Ta2Zr2VN5 (P-6m2)

This crystal was modelled from Ta2Nb2VN5 (P-6m2; itself made from NbN by substitution) by replacing Nb by Zr.

How was it computed?
We optimised the atoms and lattice with plane-wave r2SCAN in our DFT code, keeping the symmetry. For comparison we relaxed it with PBEsol (our DFT code).

Computing times, on virtual CPUs of a shared AMD EPYC server
Method | k-points | One run
r2SCAN (our DFT code) | 13×13×3 | 65 s on 1 CPU
PBEsol (our DFT code) | 13×13×3 | 40 s on 1 CPU
SCAN (VASP) | 13×13×3 | not given
TM (VASP) | 13×13×3 | not given
HSE06 (our DFT code) | 12×12×3 | 44 s on 6 CPUs
HISS (our DFT code) | 12×12×3 | 48 s on 6 CPUs
PBEsol+DMFT (w2dynamics) | 18×18×4 | not given
One run is the wall time to compute the 10-atom cell from scratch, at fixed geometry with those k-points, plus any analysis of its bands, orbitals and charges, which differs between methods. DMFT's k-points and times are for primitive cells, which can have fewer atoms, and one run covers its bands and all the iterations of its loop.

The resistivity is only the part that phonons cause in a perfect, ordered crystal, by the Boltzmann equation with harmonic phonons and no thermal expansion. In tests, half of 74 compounds measured 1.1 to 2 times r2SCAN's value, or 1.2 to 2.1 times PBEsol's, in part from their defects. A quarter measured more, carbides often several times as much, and a few about a third less than was computed. Spin-orbit coupling is left out, and can matter with Ta: in tests with Ta, W, Re, Ir and Pt, leaving it out put the resistivity 4 to 36% low. The mean over directions is the inverse of the mean conductivity, and is near a polycrystal's value.

Where are the atoms?
{"space_group": "P-6m2 (No. 187)", "abc_angstrom": [2.973, 2.973, 14.269], "angles": [90, 90, 120], "sites": [["N", "2h", 0.3333, 0.6667, 0.0914], ["N", "2h", 0.3333, 0.6667, 0.2872], ["N", "1d", 0.3333, 0.6667, 0.5], ["V", "1e", 0.6667, 0.3333, 0], ["Zr", "2i", 0.6667, 0.3333, 0.3966], ["Ta", "2i", 0.6667, 0.3333, 0.1911]]}

What does the calculation predict?
Formation energy (eV/atom): r2SCAN gives −1.329, PBEsol gives −1.339
Volume per atom (Å³): r2SCAN gives 10.92, PBEsol gives 10.73
Resistivity from phonons at 300 K (mean over directions), in μΩ cm: r2SCAN gives 47.8, PBEsol gives 35.2
Bulk modulus (GPa): PBEsol gives 298

It has no band gap in r2SCAN, and the states at the Fermi level are mainly Zr d and Ta d. It has none in HSE06 or HISS either. Dynamical mean-field theory (PBEsol+DMFT in w2dynamics; U = 5.8 eV and J = 0.64 eV on V d; a static U of 6 eV on N p) describes the paramagnet at 600 K. Such results depend on U and J, and some true Mott insulators stay metals. The paramagnet is a Fermi liquid. It has a mass enhancement of 1.0 and no large unscreened d moment.

What is known of its stability?
At 0 K, r2SCAN finds no imaginary vibration in a supercell of 500 atoms.